Relaxed structures: HfSnS2Te2

Sheets with different numbers of (100) layers were taken from layered HfSnS2Te2, stacked as in the bulk. Indices refer to the conventional cell of the ordered crystal (Pm). Each sheet stands free in vacuum, and its atoms and in-plane lattice relaxed.

A sheet of HfSnS2Te2 (Pm), 1 layer, relaxed in PBE+D3(BJ) (VASP):
6
Lattice="6.8143 0 0 0 3.7596 0 0 0 16.2753" pbc="T T F"
Te 5.367 1.88 6.484
Te 2.458 0 6.562
Sn 0.055 0 8.185
Hf 3.406 1.88 8.666
S 1.159 1.88 9.712
S 4.591 0 9.79

A sheet of HfSnS2Te2 (Pm), 2 layers, relaxed in PBE+D3(BJ) (VASP):
12
Lattice="6.8153 0 0 0 3.7483 0 0 0 22.6303" pbc="T T F"
Te 2.449 0 6.53
Te 5.383 1.874 6.462
Sn 0.063 0 8.174
Hf 3.398 1.874 8.619
S 4.583 0 9.748
S 1.172 1.874 9.712
Te 2.584 0 12.936
Te 5.514 1.874 12.871
Sn 0.191 0 14.566
Hf 3.537 1.874 15.041
S 1.286 1.874 16.095
S 4.719 0 16.174
